Relaxed structures: Nb2MoO8

A uniaxial stress strained Nb2MoO8 along [010]. Positive strain is tensile. Indices refer to the conventional cell of the ordered crystal (Cmm2). The atoms and the rest of the lattice relaxed, so that the only stress is the imposed one.

Nb2MoO8 (Cmm2), -1.2% uniaxial strain along [010], relaxed in HSE06 (VASP) (doubtful: two programs disagree under PBEsol):
{"group": "Cmm2", "cell": {"a": 3.776, "b": 20.238, "c": 3.965}, "sites": [["Mo", "2b", 0, 0.5, 0.0319], ["Nb", "4e", 0, 0.3166, 0.0002], ["O", "2a", 0, 0, 0.9741], ["O", "2b", 0, 0.5, 0.4576], ["O", "4e", 0, 0.2095, 0.9498], ["O", "4e", 0, 0.3161, 0.4468], ["O", "4e", 0, 0.4089, 0.9448]]}

Nb2MoO8 (Cmm2), -1.2% uniaxial strain along [010], relaxed in PBEsol (GPAW) (doubtful: two programs disagree under PBEsol):
{"group": "Cmm2", "cell": {"a": 3.782, "b": 20.242, "c": 3.959}, "sites": [["Mo", "2b", 0, 0.5, 0.0296], ["Nb", "4e", 0, 0.3162, 0.0004], ["O", "2a", 0, 0, 0.9722], ["O", "2b", 0, 0.5, 0.46], ["O", "4e", 0, 0.2094, 0.9489], ["O", "4e", 0, 0.3155, 0.448], ["O", "4e", 0, 0.4085, 0.9453]]}

Nb2MoO8 (Cmm2), -1.2% uniaxial strain along [010], relaxed in r2SCAN (VASP) (doubtful: two programs disagree under PBEsol):
{"group": "Cmm2", "cell": {"a": 3.795, "b": 20.358, "c": 3.968}, "sites": [["Mo", "2b", 0, 0.5, 0.9702], ["Nb", "4e", 0, 0.3165, 0.0023], ["O", "2a", 0, 0, 0.0281], ["O", "2b", 0, 0.5, 0.5393], ["O", "4e", 0, 0.2094, 0.0504], ["O", "4e", 0, 0.3156, 0.5507], ["O", "4e", 0, 0.4087, 0.0543]]}

Nb2MoO8 (Cmm2), -1.2% uniaxial strain along [010], relaxed in WC (SIESTA):
{"group": "Cmm2", "cell": {"a": 3.808, "b": 20.401, "c": 3.929}, "sites": [["Mo", "2b", 0, 0.5, 0.0244], ["Nb", "4e", 0, 0.316, 0.9892], ["O", "2a", 0, 0, 0.9741], ["O", "2b", 0, 0.5, 0.4674], ["O", "4e", 0, 0.2097, 0.9489], ["O", "4e", 0, 0.315, 0.4535], ["O", "4e", 0, 0.4085, 0.9489]]}

Nb2MoO8 (Cmm2), -2.4% uniaxial strain along [010], relaxed in HSE06 (VASP) (doubtful: two programs disagree under PBEsol):
{"group": "Cmm2", "cell": {"a": 3.792, "b": 19.993, "c": 3.98}, "sites": [["Mo", "2b", 0, 0.5, 0.0366], ["Nb", "4e", 0, 0.316, 0.0012], ["O", "2a", 0, 0, 0.9825], ["O", "2b", 0, 0.5, 0.4603], ["O", "4e", 0, 0.209, 0.9482], ["O", "4e", 0, 0.3155, 0.4451], ["O", "4e", 0, 0.4088, 0.9394]]}

Nb2MoO8 (Cmm2), -2.4% uniaxial strain along [010], relaxed in PBEsol (GPAW) (doubtful: two programs disagree under PBEsol):
{"group": "Cmm2", "cell": {"a": 3.798, "b": 19.996, "c": 3.972}, "sites": [["Mo", "2b", 0, 0.5, 0.0345], ["Nb", "4e", 0, 0.3156, 0.0014], ["O", "2a", 0, 0, 0.9807], ["O", "2b", 0, 0.5, 0.4628], ["O", "4e", 0, 0.2087, 0.9471], ["O", "4e", 0, 0.3148, 0.4464], ["O", "4e", 0, 0.4084, 0.9396]]}

Nb2MoO8 (Cmm2), -2.4% uniaxial strain along [010], relaxed in r2SCAN (VASP) (doubtful: two programs disagree under PBEsol):
{"group": "Cmm2", "cell": {"a": 3.812, "b": 20.111, "c": 3.981}, "sites": [["Mo", "2b", 0, 0.5, 0.9654], ["Nb", "4e", 0, 0.3159, 0.0012], ["O", "2a", 0, 0, 0.0197], ["O", "2b", 0, 0.5, 0.5365], ["O", "4e", 0, 0.2088, 0.0522], ["O", "4e", 0, 0.315, 0.5524], ["O", "4e", 0, 0.4086, 0.0599]]}

Nb2MoO8 (Cmm2), -2.4% uniaxial strain along [010], relaxed in WC (SIESTA):
{"group": "Cmm2", "cell": {"a": 3.826, "b": 20.153, "c": 3.94}, "sites": [["Mo", "2b", 0, 0.5, 0.0285], ["Nb", "4e", 0, 0.3153, 0.9911], ["O", "2a", 0, 0, 0.9811], ["O", "2b", 0, 0.5, 0.4696], ["O", "4e", 0, 0.2089, 0.9469], ["O", "4e", 0, 0.3141, 0.4523], ["O", "4e", 0, 0.4083, 0.9436]]}

Nb2MoO8 (Cmm2), -3.6% uniaxial strain along [010], relaxed in HSE06 (VASP) (doubtful: two programs disagree under PBEsol):
{"group": "Cmm2", "cell": {"a": 3.808, "b": 19.747, "c": 3.998}, "sites": [["Mo", "2b", 0, 0.5, 0.0414], ["Nb", "4e", 0, 0.3155, 0.0028], ["O", "2a", 0, 0, 0.9906], ["O", "2b", 0, 0.5, 0.4625], ["O", "4e", 0, 0.2083, 0.9469], ["O", "4e", 0, 0.315, 0.4434], ["O", "4e", 0, 0.4088, 0.9331]]}

Nb2MoO8 (Cmm2), -3.6% uniaxial strain along [010], relaxed in PBEsol (GPAW) (doubtful: two programs disagree under PBEsol):
{"group": "Cmm2", "cell": {"a": 3.814, "b": 19.75, "c": 3.987}, "sites": [["Mo", "2b", 0, 0.5, 0.0395], ["Nb", "4e", 0, 0.3151, 0.0028], ["O", "2a", 0, 0, 0.9891], ["O", "2b", 0, 0.5, 0.4653], ["O", "4e", 0, 0.208, 0.9457], ["O", "4e", 0, 0.3142, 0.4449], ["O", "4e", 0, 0.4083, 0.933]]}

Nb2MoO8 (Cmm2), -3.6% uniaxial strain along [010], relaxed in r2SCAN (VASP) (doubtful: two programs disagree under PBEsol):
{"group": "Cmm2", "cell": {"a": 3.828, "b": 19.864, "c": 3.998}, "sites": [["Mo", "2b", 0, 0.5, 0.0398], ["Nb", "4e", 0, 0.3154, 0.0002], ["O", "2a", 0, 0, 0.9889], ["O", "2b", 0, 0.5, 0.4662], ["O", "4e", 0, 0.2081, 0.9462], ["O", "4e", 0, 0.3144, 0.4459], ["O", "4e", 0, 0.4086, 0.9337]]}

Nb2MoO8 (Cmm2), -3.6% uniaxial strain along [010], relaxed in WC (SIESTA):
{"group": "Cmm2", "cell": {"a": 3.841, "b": 19.906, "c": 3.957}, "sites": [["Mo", "2b", 0, 0.5, 0.0359], ["Nb", "4e", 0, 0.3147, 0.9926], ["O", "2a", 0, 0, 0.9908], ["O", "2b", 0, 0.5, 0.4737], ["O", "4e", 0, 0.2081, 0.9439], ["O", "4e", 0, 0.3134, 0.4499], ["O", "4e", 0, 0.4082, 0.9369]]}

Nb2MoO8 (Cmm2), -3.6% uniaxial strain along [010], other dimensions held, relaxed in HSE06 (VASP) (doubtful: two programs disagree under PBEsol):
{"group": "Cmm2", "cell": {"a": 3.758, "b": 19.747, "c": 3.954}, "sites": [["Mo", "2b", 0, 0.5, 0.0416], ["Nb", "4e", 0, 0.316, 0.9998], ["O", "2a", 0, 0, 0.9869], ["O", "2b", 0, 0.5, 0.4679], ["O", "4e", 0, 0.2086, 0.9448], ["O", "4e", 0, 0.3154, 0.4471], ["O", "4e", 0, 0.409, 0.9336]]}

Nb2MoO8 (Cmm2), -3.6% uniaxial strain along [010], other dimensions held, relaxed in PBEsol (GPAW) (doubtful: two programs disagree under PBEsol):
{"group": "Cmm2", "cell": {"a": 3.764, "b": 19.75, "c": 3.948}, "sites": [["Mo", "2b", 0, 0.5, 0.0398], ["Nb", "4e", 0, 0.3157, 0.0008], ["O", "2a", 0, 0, 0.9851], ["O", "2b", 0, 0.5, 0.47], ["O", "4e", 0, 0.2083, 0.9437], ["O", "4e", 0, 0.3145, 0.4484], ["O", "4e", 0, 0.4086, 0.9332]]}

Nb2MoO8 (Cmm2), -3.6% uniaxial strain along [010], other dimensions held, relaxed in r2SCAN (VASP) (doubtful: two programs disagree under PBEsol):
{"group": "Cmm2", "cell": {"a": 3.778, "b": 19.864, "c": 3.957}, "sites": [["Mo", "2b", 0, 0.5, 0.0402], ["Nb", "4e", 0, 0.3159, 0.9974], ["O", "2a", 0, 0, 0.9852], ["O", "2b", 0, 0.5, 0.4711], ["O", "4e", 0, 0.2085, 0.9445], ["O", "4e", 0, 0.3148, 0.4491], ["O", "4e", 0, 0.4088, 0.9342]]}

Nb2MoO8 (Cmm2), -3.6% uniaxial strain along [010], other dimensions held, relaxed in WC (SIESTA):
{"group": "Cmm2", "cell": {"a": 3.791, "b": 19.906, "c": 3.92}, "sites": [["Mo", "2b", 0, 0.5, 0.9638], ["Nb", "4e", 0, 0.3152, 0.0101], ["O", "2a", 0, 0, 0.012], ["O", "2b", 0, 0.5, 0.522], ["O", "4e", 0, 0.2085, 0.0573], ["O", "4e", 0, 0.3138, 0.5475], ["O", "4e", 0, 0.4085, 0.0626]]}
